Relaxed structures: Hf2MnPd9

One point defect at a time was put into Hf2MnPd9: Pd vacancy (site 2 of 4); Pd vacancy (site 3 of 4); Mn-on-Hf antisite. The perfect cell has 24 atoms. Its lattice was held, and the atoms relaxed.

A neutral Pd vacancy (site 2 of 4) in Hf2MnPd9 (P4/mmm), 24-atom cell, spin-polarized, relaxed in r2SCAN:
{"group": "Fmmm", "cell": {"a": 7.918, "b": 7.918, "c": 23.763}, "sites": [["Hf", "16n", 0.2495, 0, 0.4143], ["Mn", "8d", 0.25, 0, 0.25], ["Pd", "4a", 0, 0, 0], ["Pd", "8c", 0, 0.25, 0.25], ["Pd", "8e", 0.25, 0.25, 0], ["Pd", "8i", 0, 0, 0.1656], ["Pd", "8i", 0, 0, 0.3341], ["Pd", "16j", 0.25, 0.25, 0.1659], ["Pd", "16m", 0, 0.245, 0.4187]]}

A neutral Pd vacancy (site 2 of 4) in Hf2MnPd9 (P4/mmm), 24-atom cell, spin-polarized, relaxed in PBEsol:
{"group": "Fmmm", "cell": {"a": 7.856, "b": 7.856, "c": 23.529}, "sites": [["Hf", "16n", 0.2483, 0, 0.4146], ["Mn", "8d", 0.25, 0, 0.25], ["Pd", "4a", 0, 0, 0], ["Pd", "8c", 0, 0.25, 0.25], ["Pd", "8e", 0.25, 0.25, 0], ["Pd", "8i", 0, 0, 0.1666], ["Pd", "8i", 0, 0, 0.3331], ["Pd", "16j", 0.25, 0.25, 0.1669], ["Pd", "16m", 0, 0.2466, 0.4179]]}

A neutral Pd vacancy (site 3 of 4) in Hf2MnPd9 (P4/mmm), 24-atom cell, spin-polarized, relaxed in r2SCAN:
{"group": "I4mm", "cell": {"a": 5.599, "c": 23.763}, "sites": [["Hf", "4b", 0, 0.5, 0.1641], ["Hf", "4b", 0, 0.5, 0.3359], ["Mn", "4b", 0, 0.5, 0.4996], ["Pd", "2a", 0, 0, 0.1682], ["Pd", "2a", 0, 0, 0.499], ["Pd", "2a", 0, 0, 0.6678], ["Pd", "2a", 0, 0, 0.8328], ["Pd", "2a", 0, 0, 0.9992], ["Pd", "8c", 0.247, 0.247, 0.4147], ["Pd", "8c", 0.2475, 0.2475, 0.252], ["Pd", "8c", 0.2499, 0.2499, 0.0834]]}

A neutral Pd vacancy (site 3 of 4) in Hf2MnPd9 (P4/mmm), 24-atom cell, spin-polarized, relaxed in PBEsol:
{"group": "I4mm", "cell": {"a": 5.555, "c": 23.529}, "sites": [["Hf", "4b", 0, 0.5, 0.1643], ["Hf", "4b", 0, 0.5, 0.336], ["Mn", "4b", 0, 0.5, 0.4994], ["Pd", "2a", 0, 0, 0.1677], ["Pd", "2a", 0, 0, 0.4991], ["Pd", "2a", 0, 0, 0.6671], ["Pd", "2a", 0, 0, 0.8334], ["Pd", "2a", 0, 0, 0.9993], ["Pd", "8c", 0.2474, 0.2474, 0.4159], ["Pd", "8c", 0.2478, 0.2478, 0.2518], ["Pd", "8c", 0.2498, 0.2498, 0.0824]]}

A neutral Mn-on-Hf antisite in Hf2MnPd9 (P4/mmm), 24-atom cell, spin-polarized, relaxed in r2SCAN:
{"group": "I4mm", "cell": {"a": 5.599, "c": 23.763}, "sites": [["Hf", "2a", 0, 0, 0.1666], ["Hf", "2a", 0, 0, 0.3361], ["Hf", "2a", 0, 0, 0.6644], ["Mn", "2a", 0, 0, 0.498], ["Mn", "2a", 0, 0, 0.8359], ["Mn", "2a", 0, 0, 0.9995], ["Pd", "4b", 0, 0.5, 0], ["Pd", "4b", 0, 0.5, 0.1667], ["Pd", "4b", 0, 0.5, 0.3332], ["Pd", "8c", 0.2493, 0.2493, 0.7502], ["Pd", "8c", 0.2494, 0.2494, 0.9169], ["Pd", "8c", 0.2497, 0.2497, 0.0828]]}

A neutral Mn-on-Hf antisite in Hf2MnPd9 (P4/mmm), 24-atom cell, spin-polarized, relaxed in PBEsol:
{"group": "I4mm", "cell": {"a": 5.555, "c": 23.529}, "sites": [["Hf", "2a", 0, 0, 0.1665], ["Hf", "2a", 0, 0, 0.3362], ["Hf", "2a", 0, 0, 0.6643], ["Mn", "2a", 0, 0, 0.4979], ["Mn", "2a", 0, 0, 0.8365], ["Mn", "2a", 0, 0, 0.9994], ["Pd", "4b", 0, 0.5, 0.1663], ["Pd", "4b", 0, 0.5, 0.3339], ["Pd", "4b", 0, 0.5, 0.4997], ["Pd", "8c", 0.2485, 0.2485, 0.9175], ["Pd", "8c", 0.2486, 0.2486, 0.7507], ["Pd", "8c", 0.2497, 0.2497, 0.0817]]}
